Relaxed structures: Co2Pd4Ni5

In Co2Pd4Ni5, a fraction x of the Co atoms was replaced by Fe. Every composition used one cell of 11 atoms with 2 of these sites, and the atoms and the lattice relaxed.

Co2Pd4Ni5 (C2/m), spin-polarized, relaxed in PBEsol:
{"group": "C2/m", "cell": {"a": 13.085, "b": 3.634, "c": 5.782, "beta": 105.36}, "sites": [["Co", "4i", 0.0844, 0, 0.4521], ["Ni", "2a", 0, 0, 0], ["Ni", "4i", 0.0451, 0.5, 0.7092], ["Ni", "4i", 0.2264, 0.5, 0.6239], ["Pd", "4i", 0.1296, 0.5, 0.1875], ["Pd", "4i", 0.1776, 0, 0.892]]}

Co2Pd4Ni5 (C2/m), spin-polarized, relaxed in HSE06 (doubtful: the cells may be in different spin or electronic states, so their differences needn't come from the stated change):
{"group": "C2/m", "cell": {"a": 13.632, "b": 3.724, "c": 5.955, "beta": 105.45}, "sites": [["Co", "4i", 0.0851, 0, 0.452], ["Ni", "2a", 0, 0, 0], ["Ni", "4i", 0.0454, 0.5, 0.7193], ["Ni", "4i", 0.2302, 0.5, 0.6387], ["Pd", "4i", 0.1316, 0.5, 0.1887], ["Pd", "4i", 0.1773, 0, 0.8915]]}

FeCoPd4Ni5 (Cm), spin-polarized, relaxed in HSE06 (doubtful: the cells may be in different spin or electronic states, so their differences needn't come from the stated change):
{"group": "Cm", "cell": {"a": 13.662, "b": 3.685, "c": 5.996, "beta": 105.98}, "sites": [["Co", "2a", 0.418, 0.5, 0.5515], ["Fe", "2a", 0.0876, 0, 0.4552], ["Ni", "2a", 0.0452, 0.5, 0.7153], ["Ni", "2a", 0.2284, 0.5, 0.6304], ["Ni", "2a", 0.2703, 0, 0.3653], ["Ni", "2a", 0.4551, 0, 0.2815], ["Ni", "2a", 0.4982, 0.5, 0.0011], ["Pd", "2a", 0.1299, 0.5, 0.1861], ["Pd", "2a", 0.1766, 0, 0.8925], ["Pd", "2a", 0.3221, 0.5, 0.1102], ["Pd", "2a", 0.3685, 0, 0.8109]]}

Fe2Pd4Ni5 (C2/m), spin-polarized, relaxed in PBEsol:
{"group": "C2/m", "cell": {"a": 13.15, "b": 3.641, "c": 5.817, "beta": 105.34}, "sites": [["Fe", "4i", 0.0888, 0, 0.4537], ["Ni", "2a", 0, 0, 0], ["Ni", "4i", 0.0452, 0.5, 0.7113], ["Ni", "4i", 0.227, 0.5, 0.6246], ["Pd", "4i", 0.1297, 0.5, 0.1857], ["Pd", "4i", 0.1782, 0, 0.8927]]}

Fe2Pd4Ni5 (C2/m), spin-polarized, relaxed in HSE06 (doubtful: the cells may be in different spin or electronic states, so their differences needn't come from the stated change):
{"group": "C2/m", "cell": {"a": 13.702, "b": 3.654, "c": 6.022, "beta": 106.44}, "sites": [["Fe", "4i", 0.0901, 0, 0.4559], ["Ni", "2a", 0, 0, 0], ["Ni", "4i", 0.0413, 0.5, 0.719], ["Ni", "4i", 0.2254, 0.5, 0.639], ["Pd", "4i", 0.1347, 0.5, 0.1952], ["Pd", "4i", 0.177, 0, 0.894]]}
